Mg3ZnS2Te2 (Cmm2)

This crystal was modelled from Pb3ZnS2Te2 (Cmm2; itself made from Cd3ZnS4 by substitution) by replacing Pb by Mg.

Structure relaxed by PBEsol in the program VASP. Also run on that structure: r2SCAN (VASP). Relaxed separately: the machine-learned potential PET-MAD-S 1.6.

Computing times, on virtual CPUs of a shared server
Method | k-points | One run
PBEsol (VASP) | 5×5×6 | 2.2 min on 1 CPU
r2SCAN (VASP) | 5×5×6 | 8.8 min on 1 CPU
PET-MAD-S 1.6 | n/a | under 1 s on 1 CPU
One run is the wall time to compute the 8-atom cell from scratch, at fixed geometry with those k-points, plus any analysis of its bands, orbitals and charges, which differs between methods.

Spin-orbit coupling is left out of the properties listed below, though the crystal holds Te. The formation energy's elemental references include the S8 molecule.

The crystal is orthorhombic (Cmm2). Its primitive cell in fractional coordinates:
a, b, c = 5.984, 5.984, 5.897 Å; α, β, γ = 90°, 90°, 89.21°
S 0.2405 0.7595 0.2454
S 0.7595 0.2405 0.2454
Zn 0 0 0.0263
Te 0.7551 0.7551 0.7604
Te 0.2449 0.2449 0.7604
Mg 0.5 0 0.4613
Mg 0.5 0.5 0.0396
Mg 0 0.5 0.4613

Mg has 2 S at 2.48 to 2.50 and 2 Te at 2.73 to 2.74 Å; Zn has 2 S at 2.40 and 2 Te at 2.61 Å.

Property | Method and value
Band gap (eV) | PBEsol gives 1.32, r2SCAN gives 1.90
Formation energy (eV/atom) | PBEsol gives −0.929, PET-MAD-S 1.6 gives −1.175
Volume per atom (Å³) | PBEsol gives 26.39, PET-MAD-S 1.6 gives 26.72
Bulk modulus (GPa) | PET-MAD-S 1.6 gives 48
Harmonic-mean electron mass (m_e) | PBEsol gives 0.206

In PBEsol the gap is nearly direct; the valence edge is mainly Te p.

At 0 K, PET-MAD-S 1.6 finds no imaginary vibration in a supercell of 64 atoms.